Relaxed structures: Ru5Ni

Films of Ru5Ni with (10-10) faces were cut to different thicknesses. Each has the bulk's composition, and bare surfaces. Indices refer to the conventional cell of the ordered crystal (R32). On the hexagonal axes of the simpler crystal in which Ni and Ru aren't told apart, (10-10) is of the type {11-20}. The in-plane lattice was held at the bulk's, and all atoms relaxed.

Ru5Ni (R32), relaxed in PBEsol:
{"group": "R32", "cell": {"a": 4.595, "c": 12.687}, "sites": [["Ni", "3b", 0, 0, 0.5], ["Ru", "6c", 0, 0, 0.1669], ["Ru", "9d", 0, 0.6633, 0]]}

The (10-10) surface of Ru5Ni (R32), 4.0 Å film, relaxed in r2SCAN:
18
Lattice="12.73 0 0 0 4.6154 0 0 0 15.68" pbc="T T F"
Ni 2.121 2.403 6.649
Ru 6.39 2.427 6.644
Ru 8.548 3.724 6.639
Ru 12.673 3.669 6.636
Ru 4.241 3.759 6.582
Ru 10.586 2.472 6.668
Ru 2.185 0.081 7.848
Ru 6.302 0.081 7.832
Ni 10.608 0.227 7.84
Ru 0.108 1.365 7.757
Ru 4.243 1.51 7.84
Ru 8.379 1.365 7.923
Ru 2.096 2.427 9.036
Ni 6.365 2.403 9.031
Ru 10.63 2.472 9.012
Ru 8.543 3.669 9.044
Ru 12.669 3.724 9.041
Ru 4.246 3.759 9.098

The (10-10) surface of Ru5Ni (R32), 4.0 Å film, relaxed in PBEsol:
18
Lattice="12.6873 0 0 0 4.595 0 0 0 15.68" pbc="T T F"
Ni 2.118 2.387 6.638
Ru 4.238 3.743 6.591
Ru 8.512 3.722 6.647
Ru 12.629 3.667 6.633
Ru 6.375 2.403 6.651
Ru 10.547 2.453 6.669
Ru 2.17 0.073 7.834
Ru 6.288 0.073 7.846
Ni 10.573 0.21 7.84
Ru 0.098 1.376 7.753
Ru 4.229 1.497 7.84
Ru 8.361 1.376 7.927
Ru 2.083 2.403 9.029
Ni 6.34 2.387 9.042
Ru 10.599 2.453 9.011
Ru 8.516 3.667 9.047
Ru 12.634 3.722 9.033
Ru 4.22 3.743 9.089

The (10-10) surface of Ru5Ni (R32), 5.3 Å film, relaxed in r2SCAN:
24
Lattice="12.73 0 0 0 4.6154 0 0 0 17.0065" pbc="T T F"
Ru 6.399 2.468 6.592
Ru 4.236 3.709 6.607
Ru 8.575 3.756 6.623
Ni 2.097 2.359 6.662
Ru 10.615 2.452 6.664
Ru 12.669 3.716 6.678
Ru 2.118 0.02 7.834
Ru 6.358 0.079 7.804
Ru 0.049 1.437 7.811
Ru 4.224 1.46 7.778
Ru 8.432 1.476 7.839
Ni 10.614 0.146 7.865
Ni 6.359 2.454 9.142
Ru 2.126 2.327 9.172
Ru 10.615 2.387 9.203
Ru 4.194 3.745 9.195
Ru 0.02 3.768 9.228
Ru 8.541 3.784 9.168
Ni 2.147 0.051 10.345
Ru 6.359 0.144 10.342
Ru 4.304 1.408 10.328
Ru 10.575 0.16 10.414
Ru 0.008 1.401 10.4
Ru 8.399 1.448 10.384

The (10-10) surface of Ru5Ni (R32), 5.3 Å film, relaxed in PBEsol:
24
Lattice="12.6873 0 0 0 4.595 0 0 0 17.0065" pbc="T T F"
Ru 6.371 2.424 6.598
Ru 4.22 3.722 6.601
Ru 8.541 3.747 6.628
Ni 2.091 2.349 6.667
Ru 10.58 2.413 6.673
Ru 12.63 3.725 6.678
Ru 2.108 0.025 7.834
Ru 6.34 0.061 7.797
Ru 0.042 1.452 7.828
Ru 4.215 1.469 7.785
Ru 8.413 1.471 7.839
Ni 10.581 0.118 7.875
Ni 6.335 2.416 9.132
Ru 2.121 2.322 9.172
Ru 10.577 2.359 9.21
Ru 4.187 3.749 9.178
Ru 0.014 3.766 9.222
Ru 8.504 3.769 9.167
Ni 2.138 0.051 10.339
Ru 6.336 0.115 10.333
Ru 4.287 1.427 10.328
Ru 10.545 0.126 10.409
Ru 0.009 1.424 10.405
Ru 8.376 1.45 10.378

The (10-10) surface of Ru5Ni (R32), 6.6 Å film, relaxed in r2SCAN:
30
Lattice="12.73 0 0 0 4.6154 0 0 0 18.3329" pbc="T T F"
Ni 2.1 2.348 6.635
Ru 4.257 3.755 6.589
Ru 8.55 3.776 6.612
Ru 12.67 3.77 6.616
Ru 6.38 2.382 6.665
Ru 10.586 2.394 6.669
Ru 2.104 0.038 7.789
Ru 6.369 0.044 7.82
Ru 0.031 1.473 7.769
Ru 4.205 1.477 7.784
Ni 10.621 0.115 7.887
Ru 8.471 1.459 7.862
Ru 2.103 2.346 9.141
Ni 6.365 2.326 9.166
Ru 10.627 2.346 9.192
Ru 4.2 3.839 9.174
Ru 8.53 3.839 9.159
Ru 0 3.856 9.166
Ni 2.109 0.115 10.446
Ru 6.361 0.044 10.513
Ru 10.626 0.038 10.544
Ru 4.259 1.459 10.471
Ru 8.525 1.477 10.549
Ru 12.699 1.473 10.564
Ni 10.63 2.348 11.698
Ru 2.144 2.394 11.664
Ru 6.35 2.382 11.668
Ru 0.06 3.77 11.717
Ru 4.18 3.776 11.721
Ru 8.473 3.755 11.744

The (10-10) surface of Ru5Ni (R32), 6.6 Å film, relaxed in PBEsol:
30
Lattice="12.6873 0 0 0 4.595 0 0 0 18.3329" pbc="T T F"
Ni 2.097 2.336 6.643
Ru 4.243 3.756 6.596
Ru 8.513 3.769 6.622
Ru 12.631 3.765 6.628
Ru 6.358 2.35 6.663
Ru 10.553 2.373 6.676
Ru 2.101 0.039 7.799
Ru 6.346 0.029 7.825
Ru 0.027 1.475 7.785
Ru 4.201 1.48 7.796
Ni 10.583 0.103 7.891
Ru 8.44 1.461 7.863
Ru 2.1 2.333 9.144
Ni 6.344 2.301 9.166
Ru 10.588 2.333 9.189
Ru 0 3.84 9.166
Ru 4.19 3.825 9.172
Ru 8.498 3.825 9.161
Ni 2.105 0.103 10.442
Ru 6.341 0.029 10.508
Ru 10.586 0.039 10.534
Ru 4.247 1.461 10.47
Ru 8.486 1.48 10.536
Ru 12.66 1.475 10.547
Ni 10.59 2.336 11.69
Ru 2.134 2.373 11.657
Ru 6.329 2.35 11.67
Ru 0.056 3.765 11.705
Ru 4.174 3.769 11.711
Ru 8.445 3.756 11.737

The (10-10) surface of Ru5Ni (R32), 8.0 Å film, relaxed in r2SCAN:
36
Lattice="12.73 0 0 0 4.6154 0 0 0 19.6594" pbc="T T F"
Ru 10.611 2.404 6.63
Ru 4.246 3.781 6.582
Ru 8.563 3.779 6.602
Ru 12.704 3.788 6.606
Ni 2.109 2.33 6.662
Ru 6.373 2.392 6.668
Ru 2.111 0.014 7.849
Ru 6.362 0.049 7.825
Ru 0.039 1.481 7.776
Ru 4.205 1.496 7.806
Ru 8.473 1.465 7.814
Ni 10.634 0.12 7.853
Ru 8.519 3.831 9.134
Ru 2.114 2.316 9.153
Ni 6.361 2.314 9.169
Ru 10.613 2.323 9.154
Ru 4.24 3.817 9.176
Ru 12.717 3.838 9.162
Ni 2.125 0.006 10.49
Ru 6.373 0.009 10.506
Ru 10.604 0.016 10.505
Ru 4.247 1.51 10.483
Ru 8.5 1.53 10.497
Ru 12.698 1.523 10.526
Ru 6.376 2.322 11.81
Ru 2.125 2.357 11.834
Ni 10.583 2.427 11.807
Ru 0.014 3.773 11.845
Ru 4.282 3.804 11.854
Ru 8.447 3.789 11.884
Ni 6.377 0.022 12.997
Ru 2.114 0.084 12.991
Ru 10.605 0.097 13.029
Ru 4.241 1.473 13.077
Ru 8.513 1.48 13.053
Ru 12.654 1.471 13.058

The (10-10) surface of Ru5Ni (R32), 8.0 Å film, relaxed in PBEsol:
36
Lattice="12.6873 0 0 0 4.595 0 0 0 19.6594" pbc="T T F"
Ru 10.575 2.381 6.642
Ru 4.233 3.783 6.591
Ru 8.525 3.77 6.613
Ru 12.66 3.78 6.619
Ni 2.105 2.315 6.669
Ru 6.351 2.36 6.672
Ru 6.34 0.035 7.833
Ru 0.034 1.482 7.795
Ru 4.201 1.498 7.821
Ru 8.444 1.468 7.826
Ru 2.108 0.013 7.853
Ni 10.594 0.106 7.862
Ru 8.487 3.818 9.141
Ru 2.108 2.305 9.16
Ni 6.341 2.298 9.175
Ru 10.577 2.312 9.16
Ru 4.223 3.808 9.175
Ru 12.677 3.822 9.165
Ni 2.118 0.001 10.484
Ru 6.35 0.007 10.499
Ru 10.569 0.015 10.5
Ru 4.235 1.51 10.485
Ru 8.469 1.524 10.494
Ru 12.659 1.52 10.519
Ru 2.118 2.332 11.827
Ru 6.351 2.311 11.806
Ni 10.551 2.404 11.797
Ru 0.014 3.765 11.833
Ru 4.258 3.796 11.839
Ru 8.424 3.779 11.864
Ni 6.353 0.018 12.99
Ru 2.107 0.062 12.988
Ru 10.571 0.084 13.018
Ru 8.486 1.483 13.041
Ru 12.62 1.473 13.046
Ru 4.226 1.486 13.069
